CsPbSe3 (P-1)

CsPbSe3 was built from CsSnSe3 (P-1) by replacing Sn by Pb.

Method
VASP relaxed the cell in r2SCAN, with PBE PAW potentials (Se, Cs_sv, Pb_d), a 450 eV cutoff, Gaussian smearing of 0.02 eV. A copy was also relaxed with the hybrid HSE06 (VASP), PBEsol (VASP) and the machine-learned potential PET-OMAD-S.

Computing times, on virtual CPUs of a shared AMD EPYC server
Method | k-points | One run
r2SCAN (VASP) | 5×4×4 | 3.7 min on 8 CPUs
PBEsol (VASP) | 5×4×4 | 4 min on 2 CPUs
SCAN (VASP) | 5×4×4 | 9.5 min on 4 CPUs
MGGAC (VASP) | 5×4×4 | 5 min on 4 CPUs
HSE06 (VASP) | 2×2×2 | 5.7 min on 6 CPUs
HSEsol (VASP) | 2×2×2 | 3.3 min on 8 CPUs
PET-OMAD-S | n/a | under 1 s on 1 CPU
One run is the wall time to compute the 10-atom cell from scratch, at fixed geometry with those k-points, plus any analysis of its bands, orbitals and charges, which differs between methods. Semilocal runs correct the energies, forces and stresses of HSE06 (VASP) and HSEsol (VASP) for a coarse k-mesh, and a single run's time leaves them out.

The cell's proportions changed by 27% as it relaxed. Spin-orbit coupling is left out of the properties listed below, though the crystal holds Pb. The HSE06 k-mesh is coarse, which can put its gap about 0.05 eV off.

Properties
Property | Method and value
Band gap (eV) | r2SCAN gives 0.89, HSE06 gives 1.46, PBEsol gives 0.59
Formation energy (eV/atom) | r2SCAN gives −0.672, HSE06 gives −0.617, PBEsol gives −0.523, PET-OMAD-S gives −0.527
Volume per atom (Å³) | r2SCAN gives 38.70, HSE06 gives 40.00, PBEsol gives 36.31, PET-OMAD-S gives 35.90
Bulk modulus (GPa) | PET-OMAD-S gives 12
Harmonic-mean electron mass (m_e) | r2SCAN gives 0.453

In r2SCAN the gap is nearly direct; the valence edge is mainly Se p; the conduction edge is mainly Se p and Pb p.

Stability
At 0 K, PET-OMAD-S finds no imaginary vibration in a supercell of 80 atoms.

Structure
Triclinic, P-1 (No. 2), with a = 7.327 Å, b = 7.745 Å, c = 8.329 Å, α = 113.8°, β = 112.0°, γ = 94.0°
Se 2i (0.661, 0.568, 0.145), 2i (0.663, 0.306, 0.227), 2i (0.206, 0.909, 0.296)
Pb 2i (0.420, 0.026, 0.697)
Cs 2i (0.160, 0.374, 0.225)

Pb has 4 Se at 2.73 to 3.07 Å.